Relaxed structures: Hg6SSe2Te3

In Hg6SSe2Te3, every Hg atom was replaced by Zn or Cd. Each began in the structure of Hg6SSe2Te3, and the atoms and the lattice relaxed within its symmetry.

Hg6SSe2Te3 (P3m1), relaxed in LAK (VASP):
{"group": "P3m1", "cell": {"a": 4.585, "c": 22.415}, "sites": [["Hg", "1a", 0, 0, 0.5096], ["Hg", "1a", 0, 0, 0.9946], ["Hg", "1b", "1/3", "2/3", 0.3331], ["Hg", "1b", "1/3", "2/3", 0.8181], ["Hg", "1c", "2/3", "1/3", 0.1723], ["Hg", "1c", "2/3", "1/3", 0.67], ["S", "1b", "1/3", "2/3", 0.7016], ["Se", "1b", "1/3", "2/3", 0.2114], ["Se", "1c", "2/3", "1/3", 0.5483], ["Te", "1a", 0, 0, 0.3809], ["Te", "1a", 0, 0, 0.8665], ["Te", "1c", "2/3", "1/3", 0.0436]]}

Hg6SSe2Te3 (P3m1), relaxed in optB88-vdW (CP2K):
{"group": "P3m1", "cell": {"a": 4.564, "c": 22.364}, "sites": [["Hg", "1a", 0, 0, 0.5113], ["Hg", "1a", 0, 0, 0.9941], ["Hg", "1b", "1/3", "2/3", 0.3327], ["Hg", "1b", "1/3", "2/3", 0.8159], ["Hg", "1c", "2/3", "1/3", 0.1738], ["Hg", "1c", "2/3", "1/3", 0.6708], ["S", "1b", "1/3", "2/3", 0.6997], ["Se", "1b", "1/3", "2/3", 0.2113], ["Se", "1c", "2/3", "1/3", 0.5484], ["Te", "1a", 0, 0, 0.3819], ["Te", "1a", 0, 0, 0.8659], ["Te", "1c", "2/3", "1/3", 0.0442]]}

Zn6SSe2Te3 (P3m1), relaxed in r2SCAN (VASP):
{"group": "P3m1", "cell": {"a": 4.139, "c": 20.248}, "sites": [["S", "1b", "1/3", "2/3", 0.7007], ["Se", "1b", "1/3", "2/3", 0.2116], ["Se", "1c", "2/3", "1/3", 0.5489], ["Te", "1a", 0, 0, 0.3814], ["Te", "1a", 0, 0, 0.865], ["Te", "1c", "2/3", "1/3", 0.0436], ["Zn", "1a", 0, 0, 0.5118], ["Zn", "1a", 0, 0, 0.9945], ["Zn", "1b", "1/3", "2/3", 0.3326], ["Zn", "1b", "1/3", "2/3", 0.8155], ["Zn", "1c", "2/3", "1/3", 0.1742], ["Zn", "1c", "2/3", "1/3", 0.6703]]}

Zn6SSe2Te3 (P3m1), relaxed in PBEsol (VASP):
{"group": "P3m1", "cell": {"a": 4.113, "c": 20.132}, "sites": [["S", "1b", "1/3", "2/3", 0.7006], ["Se", "1b", "1/3", "2/3", 0.2114], ["Se", "1c", "2/3", "1/3", 0.5487], ["Te", "1a", 0, 0, 0.3814], ["Te", "1a", 0, 0, 0.8653], ["Te", "1c", "2/3", "1/3", 0.0438], ["Zn", "1a", 0, 0, 0.5116], ["Zn", "1a", 0, 0, 0.9947], ["Zn", "1b", "1/3", "2/3", 0.3323], ["Zn", "1b", "1/3", "2/3", 0.8156], ["Zn", "1c", "2/3", "1/3", 0.1742], ["Zn", "1c", "2/3", "1/3", 0.6704]]}

Cd6SSe2Te3 (P3m1), relaxed in r2SCAN (VASP) (doubtful):
{"group": "P3m1", "cell": {"a": 4.458, "c": 21.857}, "sites": [["Cd", "1a", 0, 0, 0.5114], ["Cd", "1a", 0, 0, 0.9948], ["Cd", "1b", "1/3", "2/3", 0.3324], ["Cd", "1b", "1/3", "2/3", 0.8162], ["Cd", "1c", "2/3", "1/3", 0.1741], ["Cd", "1c", "2/3", "1/3", 0.6701], ["S", "1b", "1/3", "2/3", 0.6997], ["Se", "1b", "1/3", "2/3", 0.211], ["Se", "1c", "2/3", "1/3", 0.5483], ["Te", "1a", 0, 0, 0.3818], ["Te", "1a", 0, 0, 0.8658], ["Te", "1c", "2/3", "1/3", 0.0444]]}

Cd6SSe2Te3 (P3m1), relaxed in PBEsol (VASP):
{"group": "P3m1", "cell": {"a": 4.418, "c": 21.662}, "sites": [["Cd", "1a", 0, 0, 0.5114], ["Cd", "1a", 0, 0, 0.9947], ["Cd", "1b", "1/3", "2/3", 0.3324], ["Cd", "1b", "1/3", "2/3", 0.8162], ["Cd", "1c", "2/3", "1/3", 0.174], ["Cd", "1c", "2/3", "1/3", 0.6703], ["S", "1b", "1/3", "2/3", 0.6997], ["Se", "1b", "1/3", "2/3", 0.211], ["Se", "1c", "2/3", "1/3", 0.5483], ["Te", "1a", 0, 0, 0.3818], ["Te", "1a", 0, 0, 0.8659], ["Te", "1c", "2/3", "1/3", 0.0444]]}

Cd6SSe2Te3 (P3m1), relaxed in LAK (VASP):
{"group": "P3m1", "cell": {"a": 4.538, "c": 22.346}, "sites": [["Cd", "1a", 0, 0, 0.5112], ["Cd", "1a", 0, 0, 0.9946], ["Cd", "1b", "1/3", "2/3", 0.3324], ["Cd", "1b", "1/3", "2/3", 0.8159], ["Cd", "1c", "2/3", "1/3", 0.1739], ["Cd", "1c", "2/3", "1/3", 0.6695], ["S", "1b", "1/3", "2/3", 0.7002], ["Se", "1b", "1/3", "2/3", 0.2115], ["Se", "1c", "2/3", "1/3", 0.5486], ["Te", "1a", 0, 0, 0.3819], ["Te", "1a", 0, 0, 0.8657], ["Te", "1c", "2/3", "1/3", 0.0445]]}

Cd6SSe2Te3 (P3m1), relaxed in optB88-vdW (CP2K):
{"group": "P3m1", "cell": {"a": 4.512, "c": 22.137}, "sites": [["Cd", "1a", 0, 0, 0.5116], ["Cd", "1a", 0, 0, 0.9945], ["Cd", "1b", "1/3", "2/3", 0.3327], ["Cd", "1b", "1/3", "2/3", 0.8156], ["Cd", "1c", "2/3", "1/3", 0.1742], ["Cd", "1c", "2/3", "1/3", 0.6701], ["S", "1b", "1/3", "2/3", 0.6995], ["Se", "1b", "1/3", "2/3", 0.2112], ["Se", "1c", "2/3", "1/3", 0.5484], ["Te", "1a", 0, 0, 0.382], ["Te", "1a", 0, 0, 0.8657], ["Te", "1c", "2/3", "1/3", 0.0445]]}

Cd6SSe2Te3 (P3m1), held on the lattice of Hg6SSe2Te3, relaxed in r2SCAN (VASP):
{"group": "P3m1", "cell": {"a": 4.488, "c": 21.993}, "sites": [["Cd", "1a", 0, 0, 0.5113], ["Cd", "1a", 0, 0, 0.9949], ["Cd", "1b", "1/3", "2/3", 0.3324], ["Cd", "1b", "1/3", "2/3", 0.8164], ["Cd", "1c", "2/3", "1/3", 0.174], ["Cd", "1c", "2/3", "1/3", 0.6699], ["S", "1b", "1/3", "2/3", 0.7001], ["Se", "1b", "1/3", "2/3", 0.2111], ["Se", "1c", "2/3", "1/3", 0.5482], ["Te", "1a", 0, 0, 0.3816], ["Te", "1a", 0, 0, 0.8658], ["Te", "1c", "2/3", "1/3", 0.0442]]}

Cd6SSe2Te3 (P3m1), held on the lattice of Hg6SSe2Te3, relaxed in PBEsol (VASP):
{"group": "P3m1", "cell": {"a": 4.449, "c": 21.803}, "sites": [["Cd", "1a", 0, 0, 0.5112], ["Cd", "1a", 0, 0, 0.9948], ["Cd", "1b", "1/3", "2/3", 0.3324], ["Cd", "1b", "1/3", "2/3", 0.8164], ["Cd", "1c", "2/3", "1/3", 0.1739], ["Cd", "1c", "2/3", "1/3", 0.6702], ["S", "1b", "1/3", "2/3", 0.7002], ["Se", "1b", "1/3", "2/3", 0.211], ["Se", "1c", "2/3", "1/3", 0.5482], ["Te", "1a", 0, 0, 0.3816], ["Te", "1a", 0, 0, 0.866], ["Te", "1c", "2/3", "1/3", 0.0442]]}

Cd6SSe2Te3 (P3m1), held on the lattice of Hg6SSe2Te3, relaxed in optB88-vdW (CP2K):
{"group": "P3m1", "cell": {"a": 4.565, "c": 22.358}, "sites": [["Cd", "1a", 0, 0, 0.5114], ["Cd", "1a", 0, 0, 0.9947], ["Cd", "1b", "1/3", "2/3", 0.3328], ["Cd", "1b", "1/3", "2/3", 0.8161], ["Cd", "1c", "2/3", "1/3", 0.174], ["Cd", "1c", "2/3", "1/3", 0.6699], ["S", "1b", "1/3", "2/3", 0.7002], ["Se", "1b", "1/3", "2/3", 0.2112], ["Se", "1c", "2/3", "1/3", 0.5484], ["Te", "1a", 0, 0, 0.3817], ["Te", "1a", 0, 0, 0.8657], ["Te", "1c", "2/3", "1/3", 0.0441]]}
